Crystal record: TiCoAgCu (F-43m)

This crystal was built from TiCoPtCu (F-43m) by replacing Pt by Ag.

Our DFT code relaxed the cell in r2SCAN, with our DFT code's soft PAW datasets, plane waves to 500 eV, Gaussian smearing of 0.1 eV. That geometry also served for LDA (VASP). A copy was also relaxed with PBEsol (our DFT code) and the machine-learned potential MACE-MPA-0.

Computing times, on virtual CPUs of a shared AMD EPYC server
Method | k-points | One run
r2SCAN (our DFT code) | 12×12×12 | 74 s on 1 CPU
r2SCAN (VASP) | 12×12×12 | not given
PBEsol (our DFT code) | 12×12×12 | 44 s on 1 CPU
LDA (VASP) | 12×12×12 | not given
MS-PBEl (VASP) | 12×12×12 | not given
r2SCAN (our DFT code, second run) | 12×12×12 | 54 s on 1 CPU
MACE-MPA-0 | n/a | under 1 s on 1 CPU
PBEsol+DMFT (w2dynamics) | 18×18×18 | not given
One run is the wall time to compute the 4-atom cell from scratch, at fixed geometry with those k-points, plus any analysis of its bands, orbitals and charges, which differs between methods. DMFT's k-points and times are for primitive cells, which can have fewer atoms, and one run covers its bands and all the iterations of its loop.

A machine-learned potential finds that this structure, once disturbed, distorts and gains at least 85 meV per atom. r2SCAN tends to overstate a metal's moments. The Fermi velocity is from interpolated bands, which at times puts it 10 to 20% too low. The density of states is a broadened average over interpolated bands, and can be 20% or more from the value at the Fermi level itself. The spins were started parallel, and another order may lie lower.

data_TiCoAgCu
_symmetry_space_group_name_H-M 'F-43m'
_symmetry_Int_Tables_number 216
_cell_length_a 6.069
_cell_length_b 6.069
_cell_length_c 6.069
_cell_angle_alpha 90
_cell_angle_beta 90
_cell_angle_gamma 90
loop_
_atom_site_label
_atom_site_fract_x
_atom_site_fract_y
_atom_site_fract_z
Ti1 0 0 0
Co1 0.25 0.25 0.25
Cu1 0 0 0.5
Ag1 0.25 0.25 0.75

Property | r2SCAN | PBEsol | MACE-MPA-0 | LDA
Formation energy (eV/atom) | 0.079 | 0.071 | 0.079 | n/a
Spin moment per atom (μB) | 0.27 | 0.17 | n/a | 0.00
Volume per atom (Å³) | 13.97 | 13.39 | 13.96 | n/a
Density of states at E_F (states/eV per atom) | 0.55 | 0.76 | n/a | 0.93
Mean Fermi velocity (10⁵ m/s) | 3.7 | 3.2 | n/a | 2.8

It has no band gap in r2SCAN. The hybrid HISS in our DFT code has no result, as its electronic state failed the program's own checks. The hybrid HSE06 in our DFT code has no result, as its electronic state failed the program's own checks. Dynamical mean-field theory (PBEsol+DMFT in w2dynamics; U = 7.3 eV and J = 0.88 eV on Co d; U = 3.7 eV and J = 0.57 eV on Ti d) describes the paramagnet at 600 K. Such results depend on U and J. The paramagnet is a Fermi liquid. It has a mass enhancement of 1.9 and unscreened d moments of up to 0.7 μB.

At 0 K, MACE-MPA-0 finds almost no stiffness against one strain. In r2SCAN it is unstable against its elements.